Relaxed structures: ZrTiS4

Hydrostatic pressure was applied to ZrTiS4. The atoms and the lattice relaxed at each pressure.

ZrTiS4 (P-4m2), unstable to distortion according to a learned potential, relaxed in RPBE (VASP):
{"group": "P-4m2", "cell": {"a": 4.354, "c": 6.379}, "sites": [["S", "2g", 0, 0.5, 0.3162], ["S", "2g", 0, 0.5, 0.7972], ["Ti", "1c", 0.5, 0.5, 0.5], ["Zr", "1a", 0, 0, 0]]}

ZrTiS4 (P-4m2), at 2 GPa, relaxed in PBEsol (GPAW):
{"group": "P-4m2", "cell": {"a": 4.246, "c": 6.131}, "sites": [["S", "2g", 0, 0.5, 0.3075], ["S", "2g", 0, 0.5, 0.7858], ["Ti", "1c", 0.5, 0.5, 0.5], ["Zr", "1a", 0, 0, 0]]}

ZrTiS4 (P-4m2), at 2 GPa, relaxed in RPBE (VASP):
{"group": "P-4m2", "cell": {"a": 4.327, "c": 6.303}, "sites": [["S", "2g", 0, 0.5, 0.313], ["S", "2g", 0, 0.5, 0.7933], ["Ti", "1c", 0.5, 0.5, 0.5], ["Zr", "1a", 0, 0, 0]]}

ZrTiS4 (P-4m2), at 4 GPa, relaxed in PBEsol (GPAW):
{"group": "P-4m2", "cell": {"a": 4.223, "c": 6.089}, "sites": [["S", "2g", 0, 0.5, 0.3062], ["S", "2g", 0, 0.5, 0.784], ["Ti", "1c", 0.5, 0.5, 0.5], ["Zr", "1a", 0, 0, 0]]}

ZrTiS4 (P-4m2), at 4 GPa, relaxed in RPBE (VASP):
{"group": "P-4m2", "cell": {"a": 4.301, "c": 6.242}, "sites": [["S", "2g", 0, 0.5, 0.3106], ["S", "2g", 0, 0.5, 0.7904], ["Ti", "1c", 0.5, 0.5, 0.5], ["Zr", "1a", 0, 0, 0]]}

ZrTiS4 (P-4m2), at 6 GPa, relaxed in PBEsol (GPAW):
{"group": "P-4m2", "cell": {"a": 4.202, "c": 6.05}, "sites": [["S", "2g", 0, 0.5, 0.305], ["S", "2g", 0, 0.5, 0.7824], ["Ti", "1c", 0.5, 0.5, 0.5], ["Zr", "1a", 0, 0, 0]]}

ZrTiS4 (P-4m2), at 6 GPa, relaxed in RPBE (VASP):
{"group": "P-4m2", "cell": {"a": 4.278, "c": 6.189}, "sites": [["S", "2g", 0, 0.5, 0.3086], ["S", "2g", 0, 0.5, 0.7879], ["Ti", "1c", 0.5, 0.5, 0.5], ["Zr", "1a", 0, 0, 0]]}

ZrTiS4 (P-4m2), at 8 GPa, relaxed in PBEsol (GPAW):
{"group": "P-4m2", "cell": {"a": 4.182, "c": 6.016}, "sites": [["S", "2g", 0, 0.5, 0.3038], ["S", "2g", 0, 0.5, 0.7807], ["Ti", "1c", 0.5, 0.5, 0.5], ["Zr", "1a", 0, 0, 0]]}

ZrTiS4 (P-4m2), at 8 GPa, relaxed in RPBE (VASP):
{"group": "P-4m2", "cell": {"a": 4.256, "c": 6.144}, "sites": [["S", "2g", 0, 0.5, 0.3071], ["S", "2g", 0, 0.5, 0.7859], ["Ti", "1c", 0.5, 0.5, 0.5], ["Zr", "1a", 0, 0, 0]]}
